Crystal record: AuGaAlP3 (P3m1)

This crystal was derived from InGaAlP3 (P3m1; itself made from AlP by substitution) by replacing In by Au.

Method
Structure relaxed by PBEsol in the program VASP. Relaxed separately: the machine-learned potential PET-OMat-S.

Computing times, on virtual CPUs of a shared server
Method | k-points | One run
PBEsol (VASP) | 11×11×4 | not given
r2SCAN+D3(BJ) (GPAW) | 11×11×4 | 2.4 min on 4 CPUs
HSE03 (VASP) | 6×6×2 | not given
PET-OMat-S | n/a | under 1 s on 1 CPU
One run is the wall time to compute the 6-atom cell from scratch, at fixed geometry with those k-points, plus any analysis of its bands, orbitals and charges, which differs between methods.

The density of states is a broadened average over interpolated bands, and can be 20% or more from the value at the Fermi level itself. The formation energy's elemental references include orthorhombic P.

Structure
The crystal is trigonal (P3m1). Its primitive cell in fractional coordinates:
a, b, c = 3.82, 3.82, 9.657 Å; α, β, γ = 90°, 90°, 120°
Al 0 0 0.002
P 0.6667 0.3333 0.9214
P 0.3333 0.6667 0.5745
P 0 0 0.2507
Ga 0.3333 0.6667 0.3308
Au 0.6667 0.3333 0.6706

Properties
Property | Method and value
Formation energy (eV/atom) | PBEsol gives −0.208, PET-OMat-S gives −0.242
Volume per atom (Å³) | PBEsol gives 20.34, PET-OMat-S gives 21.12
Bulk modulus (GPa) | PET-OMat-S gives 79
Density of states at E_F (states/eV per atom) | PBEsol gives 0.32

It has no band gap in PBEsol.

Stability
At 0 K, PET-OMat-S finds no imaginary vibration in a supercell of 24 atoms.